Relaxed structures: Ga3NPAs

One point defect at a time was put into Ga3NPAs: Ga vacancy (site 4 of 6); As vacancy (site 1 of 2); As interstitial. The perfect cell has 36 atoms. Its lattice was held, and the atoms relaxed.

Ga3NPAs (P3m1), relaxed in r2SCAN+D3(BJ):
{"group": "P3m1", "cell": {"a": 3.685, "c": 18.024}, "sites": [["As", "1a", 0, 0, 0.6024], ["As", "1b", "1/3", "2/3", 0.1447], ["Ga", "1a", 0, 0, 0.2], ["Ga", "1a", 0, 0, 0.4672], ["Ga", "1a", 0, 0, 0.8333], ["Ga", "1b", "1/3", "2/3", 0.0105], ["Ga", "1b", "1/3", "2/3", 0.3348], ["Ga", "1b", "1/3", "2/3", 0.6563], ["N", "1a", 0, 0, 0.3084], ["N", "1b", "1/3", "2/3", 0.4411], ["P", "1a", 0, 0, 0.9634], ["P", "1b", "1/3", "2/3", 0.7858]]}

A neutral Ga vacancy (site 4 of 6) in Ga3NPAs (P3m1), 36-atom cell, spin-polarized, relaxed in r2SCAN:
35
Lattice="0 6.4122 0 -5.5531 -3.2061 0 0 0 18.1021" pbc="T T T"
Ga -1.835 1.057 0.202
Ga -0.002 4.295 0.202
Ga -3.714 -2.144 0.315
As -1.776 1.031 2.617
As -5.548 1.152 2.617
As -3.712 -2.144 2.806
Ga -3.698 0.078 3.732
Ga -1.782 3.171 3.732
Ga -5.55 -3.204 3.975
N -3.74 0.535 5.525
N -1.406 2.906 5.525
N -0.464 -0.268 5.787
Ga -1.981 1.123 6.033
Ga -0.017 4.135 6.033
Ga -5.552 -3.206 7.8
N -3.686 -2.128 8.025
N -5.55 0.988 7.966
N -1.919 1.112 7.966
Ga -3.719 0.036 8.275
Ga -1.828 3.173 8.275
As -5.533 -3.195 10.696
As -3.691 -0.009 10.842
As -1.853 3.22 10.842
Ga -3.74 -2.159 11.901
Ga -5.542 1.123 11.876
Ga -1.798 1.051 11.876
P -3.695 -2.133 14.233
P -5.547 1.073 14.233
P -1.844 1.072 14.233
Ga -5.541 -3.199 15.099
Ga -3.697 -0.001 15.114
Ga -1.849 3.211 15.114
P -5.531 -3.193 17.445
P -3.703 -0.019 17.484
P -1.867 3.215 17.484

A neutral Ga vacancy (site 4 of 6) in Ga3NPAs (P3m1), 36-atom cell, spin-polarized, relaxed in PBEsol:
35
Lattice="0 6.3888 0 -5.5328 -3.1944 0 0 0 18.1448" pbc="T T T"
Ga -1.829 1.05 0.194
Ga -0.005 4.28 0.194
Ga -3.706 -2.14 0.31
As -1.745 1.008 2.608
As -5.532 1.179 2.608
As -3.699 -2.135 2.792
Ga -3.684 0.091 3.722
Ga -1.763 3.152 3.722
Ga -5.507 -3.179 4.021
N -3.736 0.551 5.51
N -1.391 2.877 5.51
N -0.468 -0.27 5.815
Ga -1.984 1.114 6.064
Ga -0.027 4.113 6.064
Ga -5.481 -3.165 7.825
N -1.926 1.108 7.996
N -0.003 4.167 7.996
N -3.676 -2.123 8.079
Ga -3.715 -0.028 8.306
Ga -1.882 3.185 8.306
As -5.511 -3.182 10.699
As -3.671 -0.007 10.871
As -1.842 3.213 10.871
Ga -3.731 -2.154 11.938
Ga -1.782 1.049 11.917
Ga -5.515 1.127 11.917
P -3.68 -2.125 14.265
P -5.526 1.069 14.268
P -1.837 1.068 14.268
Ga -5.52 -3.187 15.133
Ga -3.683 -0.001 15.152
Ga -1.842 3.2 15.152
P -5.512 -3.182 17.472
P -3.692 -0.022 17.518
P -1.865 3.202 17.518

A neutral Ga vacancy (site 4 of 6) in Ga3NPAs (P3m1), 36-atom cell, spin-polarized, relaxed in r2SCAN+D3(BJ):
35
Lattice="0 6.3827 0 -5.5276 -3.1914 0 0 0 18.0239" pbc="T T T"
Ga -1.827 1.053 0.204
Ga -0.002 4.274 0.204
Ga -3.696 -2.134 0.311
As -1.772 1.029 2.609
As -5.523 1.143 2.609
As -3.696 -2.134 2.786
Ga -3.681 0.069 3.725
Ga -1.78 3.16 3.725
Ga -5.522 -3.188 3.954
N -3.721 0.513 5.52
N -1.416 2.903 5.52
N -0.453 -0.262 5.763
Ga -1.963 1.111 6.011
Ga -0.019 4.127 6.011
Ga 0 0 7.792
N -5.524 0.992 7.941
N -1.903 1.102 7.941
N -3.668 -2.118 7.987
Ga -3.699 0.032 8.226
Ga -1.822 3.163 8.226
As -5.506 -3.179 10.64
As -3.674 -0.012 10.784
As -1.847 3.207 10.784
Ga -3.722 -2.149 11.848
Ga -1.791 1.047 11.817
Ga -5.516 1.117 11.817
P -3.678 -2.124 14.169
P -5.522 1.068 14.164
P -1.836 1.067 14.164
Ga -5.517 -3.185 15.032
Ga -3.68 0 15.046
Ga -1.84 3.196 15.046
P -5.506 -3.179 17.369
P -3.686 -0.018 17.405
P -1.858 3.2 17.405

A neutral As vacancy (site 1 of 2) in Ga3NPAs (P3m1), 36-atom cell, spin-polarized, relaxed in r2SCAN:
{"group": "P31m", "cell": {"a": 6.412, "c": 18.102}, "sites": [["As", "2b", "1/3", "2/3", 0.146], ["As", "3c", 0, 0.3342, 0.6023], ["Ga", "1a", 0, 0, 0.0163], ["Ga", "1a", 0, 0, 0.3362], ["Ga", "1a", 0, 0, 0.6561], ["Ga", "2b", "1/3", "2/3", 0.0103], ["Ga", "2b", "1/3", "2/3", 0.3325], ["Ga", "2b", "1/3", "2/3", 0.657], ["Ga", "3c", 0, 0.2826, 0.199], ["Ga", "3c", 0, 0.3327, 0.8342], ["Ga", "3c", 0, 0.3334, 0.4665], ["N", "1a", 0, 0, 0.4421], ["N", "2b", "1/3", "2/3", 0.439], ["N", "3c", 0, 0.3268, 0.3067], ["P", "1a", 0, 0, 0.7859], ["P", "2b", "1/3", "2/3", 0.7866], ["P", "3c", 0, 0.3306, 0.9648]]}

A neutral As vacancy (site 1 of 2) in Ga3NPAs (P3m1), 36-atom cell, spin-polarized, relaxed in PBEsol:
{"group": "P31m", "cell": {"a": 6.389, "c": 18.145}, "sites": [["As", "2b", "1/3", "2/3", 0.1459], ["As", "3c", 0, 0.3348, 0.6016], ["Ga", "1a", 0, 0, 0.0193], ["Ga", "1a", 0, 0, 0.3357], ["Ga", "1a", 0, 0, 0.6567], ["Ga", "2b", "1/3", "2/3", 0.011], ["Ga", "2b", "1/3", "2/3", 0.3312], ["Ga", "2b", "1/3", "2/3", 0.6583], ["Ga", "3c", 0, 0.2786, 0.1984], ["Ga", "3c", 0, 0.3319, 0.8354], ["Ga", "3c", 0, 0.3339, 0.4648], ["N", "1a", 0, 0, 0.442], ["N", "2b", "1/3", "2/3", 0.4385], ["N", "3c", 0, 0.3264, 0.306], ["P", "1a", 0, 0, 0.7861], ["P", "2b", "1/3", "2/3", 0.7875], ["P", "3c", 0, 0.3292, 0.9656]]}

A neutral As vacancy (site 1 of 2) in Ga3NPAs (P3m1), 36-atom cell, spin-polarized, relaxed in r2SCAN+D3(BJ):
{"group": "P31m", "cell": {"a": 6.383, "c": 18.024}, "sites": [["As", "2b", "1/3", "2/3", 0.1459], ["As", "3c", 0, 0.3345, 0.6022], ["Ga", "1a", 0, 0, 0.0183], ["Ga", "1a", 0, 0, 0.3361], ["Ga", "1a", 0, 0, 0.656], ["Ga", "2b", "1/3", "2/3", 0.0102], ["Ga", "2b", "1/3", "2/3", 0.3319], ["Ga", "2b", "1/3", "2/3", 0.6573], ["Ga", "3c", 0, 0.2805, 0.1984], ["Ga", "3c", 0, 0.3322, 0.8346], ["Ga", "3c", 0, 0.3337, 0.4663], ["N", "1a", 0, 0, 0.4423], ["N", "2b", "1/3", "2/3", 0.4389], ["N", "3c", 0, 0.3267, 0.3065], ["P", "1a", 0, 0, 0.7858], ["P", "2b", "1/3", "2/3", 0.787], ["P", "3c", 0, 0.3294, 0.9651]]}

A neutral As interstitial in Ga3NPAs (P3m1), 36-atom cell, relaxed in r2SCAN:
37
Lattice="0 6.4122 0 -5.5531 -3.2061 0 0 0 18.1021" pbc="T T T"
Ga -1.928 1.114 0.217
Ga -0.04 4.323 0.163
Ga -3.745 -2.035 0.365
As -5.484 1.106 2.554
As -1.92 1.104 2.619
As -3.695 -1.96 2.845
Ga -0.041 0.031 3.491
Ga -1.776 3.253 3.504
Ga -3.718 0.216 3.879
N -0.022 6.334 5.432
N -1.674 3.115 5.452
N -3.951 0.92 5.652
Ga -3.634 2.919 5.926
Ga -0.345 4.425 6.092
Ga -0.691 1.538 6.181
Ga -3.219 0.74 7.473
N -1.387 1.064 7.886
N -3.747 2.762 7.853
N -0.58 4.229 8.069
Ga -0.049 6.117 8.598
As -4.811 -0.387 8.732
Ga -2.026 2.994 8.673
As -0.112 -0.02 11.005
As -3.823 0.062 11.005
As -1.961 3.246 11.063
Ga -3.848 -2.096 11.956
Ga -1.931 1.102 11.972
Ga -0.098 4.296 12.059
P -3.794 -2.109 14.288
P -1.926 1.102 14.315
P -0.097 4.319 14.376
Ga -3.777 0.018 15.135
Ga -0.073 0.059 15.198
Ga -1.961 3.239 15.179
P -3.751 0.031 17.464
P -0.027 0.088 17.545
P -1.943 3.271 17.529

A neutral As interstitial in Ga3NPAs (P3m1), 36-atom cell, relaxed in PBEsol:
37
Lattice="0 6.3888 0 -5.5328 -3.1944 0 0 0 18.1448" pbc="T T T"
Ga -1.917 1.111 0.211
Ga -0.034 4.307 0.157
Ga -3.725 -2.025 0.382
As -5.46 1.088 2.55
As -1.935 1.084 2.614
As -3.689 -1.959 2.857
Ga -0.058 0.02 3.502
Ga -1.772 3.228 3.512
Ga -3.718 0.202 3.909
N -0.036 6.319 5.444
N -1.68 3.108 5.462
N -3.954 0.919 5.668
Ga -3.63 2.916 5.936
Ga -0.364 4.42 6.112
Ga -0.687 1.55 6.208
Ga -3.23 0.724 7.49
N -1.397 1.063 7.915
N -3.757 2.748 7.868
N -0.606 4.212 8.087
Ga -0.068 6.089 8.623
As -4.837 -0.412 8.743
Ga -2.047 2.977 8.704
As -0.088 -0.017 11.032
As -3.762 0.078 10.976
As -1.926 3.244 11.093
Ga -3.81 -2.059 11.981
Ga -1.896 1.106 12.022
Ga -0.044 4.274 12.089
P -3.769 -2.098 14.311
P -1.907 1.099 14.357
P -0.083 4.305 14.406
Ga -3.754 0.015 15.176
Ga -0.056 0.06 15.24
Ga -1.945 3.233 15.217
P -3.731 0.025 17.498
P -0.015 0.092 17.584
P -1.935 3.263 17.565

A neutral As interstitial in Ga3NPAs (P3m1), 36-atom cell, relaxed in r2SCAN+D3(BJ):
37
Lattice="0 6.3827 0 -5.5276 -3.1914 0 0 0 18.0239" pbc="T T T"
Ga -1.92 1.11 0.215
Ga -0.041 4.304 0.158
Ga -3.729 -2.025 0.368
As -5.456 1.097 2.538
As -1.915 1.097 2.605
As -3.68 -1.954 2.833
Ga -0.046 0.027 3.475
Ga -1.768 3.238 3.487
Ga -3.701 0.207 3.864
N -1.671 3.109 5.431
N -0.026 6.303 5.41
N -3.934 0.912 5.626
Ga -3.618 2.912 5.9
Ga -0.346 4.409 6.068
Ga -0.667 1.544 6.163
Ga -3.202 0.727 7.433
N -3.733 2.749 7.823
N -1.382 1.054 7.857
N -0.576 4.202 8.04
Ga -2.018 2.969 8.641
Ga -0.049 6.085 8.568
As -4.787 -0.402 8.688
As -3.801 0.069 10.945
As -0.111 -0.017 10.959
As -1.95 3.237 11.017
Ga -3.83 -2.076 11.901
Ga -1.921 1.102 11.922
Ga -0.093 4.279 12.009
P -3.777 -2.097 14.221
P -1.919 1.098 14.252
P -0.097 4.3 14.315
Ga -3.761 0.018 15.071
Ga -0.072 0.061 15.132
Ga -1.955 3.226 15.114
P -3.734 0.03 17.386
P -0.026 0.09 17.467
P -1.937 3.257 17.452
